Relaxed structures: HfZr3O8

One point defect at a time was put into HfZr3O8: Zr vacancy (site 1 of 2); Zr vacancy (site 2 of 2); Zr interstitial. The perfect cell has 24 atoms. Its lattice was held, and the atoms relaxed.

A neutral Zr vacancy (site 1 of 2) in HfZr3O8 (I-42m), 24-atom cell, relaxed in PBEsol (Quantum ESPRESSO):
{"group": "Amm2", "cell": {"a": 7.16, "b": 7.16, "c": 10.338}, "sites": [["Hf", "2a", 0, 0, 0.5013], ["Hf", "2b", 0.5, 0, 0.0045], ["O", "4c", 0.2495, 0, 0.6317], ["O", "4c", 0.2564, 0, 0.3871], ["O", "4c", 0.2648, 0, 0.8753], ["O", "4c", 0.2701, 0, 0.1424], ["O", "4d", 0, 0.23, 0.366], ["O", "4d", 0, 0.2346, 0.6267], ["O", "4e", 0.5, 0.2444, 0.6086], ["O", "4e", 0.5, 0.2444, 0.86], ["Zr", "2b", 0.5, 0, 0.5011], ["Zr", "8f", 0.2393, 0.2498, 0.2493]]}

A neutral Zr vacancy (site 2 of 2) in HfZr3O8 (I-42m), 24-atom cell, relaxed in PBEsol (Quantum ESPRESSO):
23
Lattice="-2.5313 2.5313 5.1691 2.5313 -2.5313 5.1691 5.0625 5.0625 0" pbc="T T T"
Zr 0.062 0.062 0.005
Hf 2.495 2.491 0.011
O 1.209 1.356 1.264
O 3.752 3.81 1.454
O 1.287 3.836 3.764
O 3.775 6.289 3.764
O 3.878 1.321 3.886
O 6.247 3.741 3.886
O 1.168 1.349 3.973
O 3.813 3.775 4.04
Hf 0.036 0.04 5.18
Zr 2.469 2.47 5.175
O 1.365 3.886 6.273
O 3.697 6.239 6.273
O 1.322 1.175 6.433
O 3.801 1.278 6.39
O 6.324 3.784 6.39
O 3.842 3.784 6.623
Zr 2.531 0 7.723
Zr 5.063 2.531 7.742
Zr 2.531 5.063 7.704
O 1.363 1.182 9.142
O 3.781 3.819 9.209

A neutral Zr interstitial in HfZr3O8 (I-42m), 24-atom cell, relaxed in PBEsol (Quantum ESPRESSO):
25
Lattice="-2.5313 2.5313 5.1691 2.5313 -2.5313 5.1691 5.0625 5.0625 0" pbc="T T T"
Zr 0 0 0.116
O 1.237 1.237 1.372
O 3.825 3.825 1.372
Zr 2.531 2.531 2.595
O 3.833 1.229 3.771
O 1.229 3.833 3.771
O 1.255 -1.255 3.857
O -1.255 1.255 3.857
O 1.284 1.284 3.95
O 3.779 3.779 3.95
Hf 0 0 5.072
Zr 2.531 2.531 5.374
O 1.234 -1.234 6.362
O -1.234 1.234 6.362
O 3.831 1.231 6.394
O 1.231 3.831 6.394
O 1.241 1.241 6.507
O 3.822 3.822 6.507
Zr 2.376 -0.018 7.754
Zr -0.018 2.376 7.754
Zr 5.08 2.687 7.754
Zr 2.687 5.08 7.754
O 1.225 1.225 9.131
O 3.838 3.838 9.131
Hf 2.531 2.531 10.121
